Magnetic moments of CaNi2P2O8 (P-3)

The starting structure is that of BaCo2P2O8 (P-3), with Co replaced by Ni, and Ba replaced by Ca.

Method
VASP relaxed the atoms and the lattice in PBE+U, with PBE PAW potentials (O, P, Ca_pv, Ni_pv), a 520 eV cutoff, Gaussian smearing of 0.05 eV, U = 6.2 eV on Ni d and 5×5×3 k-points along the computed cell's own vectors. r2SCAN was run once at that geometry, with no U, from the same starting spins. The spins are collinear and spin–orbit coupling is left out, so no moment has an orbital part. An atom's moment is the part within a sphere round it, so the atoms' moments needn't add up to the cell's. In a test, such moments on V to Ni lay typically 0.2 to 0.4 μB from measured ordered moments. In a test, a search of spin orders like the one below ended with antiparallel spins for three in four known antiferromagnets, and with parallel ones for seven in eight ferromagnets.

Computing times, on virtual CPUs of a shared Intel Xeon server
Method | k-points | Work | Runs | Total CPU time
PBE+U (VASP) | 5×5×3 | 1 cell of 13 atoms, relaxed | 7 | 80 min
r2SCAN (VASP) | 5×5×3 | 1 cell of 13 atoms, fixed geometry | 1 | 11 min
A total includes any relaxation, mostly from another method's geometry, and further runs for band edges, spin states, other properties or references, whose cells and meshes can differ.

A machine-learned potential finds that the relaxed structure, once disturbed, distorts and gains about 31 meV per atom or more. The PBE+U formation energy is against the pure elements, each relaxed by the same method but with no U on Ni. It includes the fitted corrections of Wang et al. (2021) that the Materials Project uses: −0.687 eV for each O and −2.541 eV for each Ni. In a test on known compounds, such values lay typically 0.05 eV per atom from measured enthalpies, and over 0.18 in one case of ten. It doesn't show whether the crystal is stable against other compounds.

Structure
The crystal is trigonal (P-3). Its 13-atom cell in extended XYZ format, in Å:
13
Lattice="5.1116 0 0 -2.5558 4.4267 0 0 0 7.8243" pbc="T T T"
O 0.639 4.272 1.444
O -1.463 2.844 1.444
O 0.825 1.737 1.444
O 1.917 0.155 6.38
O 4.019 1.583 6.38
O 1.731 2.689 6.38
O 0 2.951 3.505
O 2.556 1.476 4.319
P 0 2.951 1.98
P 2.556 1.476 5.844
Ca 0 0 0
Ni 0 2.951 5.415
Ni 2.556 1.476 2.409

Spin moments in μB, in the same order of atoms:
PBE+U: −0.03 −0.03 −0.03 0.03 0.03 0.03 0.02 −0.02 0.00 0.00 0.00 1.81 −1.81
r2SCAN: −0.05 −0.05 −0.05 0.05 0.05 0.05 0.04 −0.04 0.00 0.00 0.00 1.70 −1.70

Results
Net spin moment of the 13-atom cell: PBE+U gives 0.00 μB, r2SCAN gives 0.00 μB
Formation energy: PBE+U gives −2.504 eV/atom
Volume: PBE+U gives 13.62 Å³ per atom

In PBE+U the state given has antiparallel spins that cancel, and a gap at the computed k-points. Its spins started with sizes of 3 μB on Ni. The crystal was first relaxed from a start with parallel spins, and two other patterns of signs were then tried at that geometry. The lower lay 3 meV per atom of Ni below the first state, so it was relaxed in its turn and is the one given. The first had parallel spins, with a net moment of 4.00 μB for this cell. So small a difference leaves the true order open. The relaxation kept the symmetry of the atoms and their starting spins. Any distortions of under 0.02 Å were then averaged out.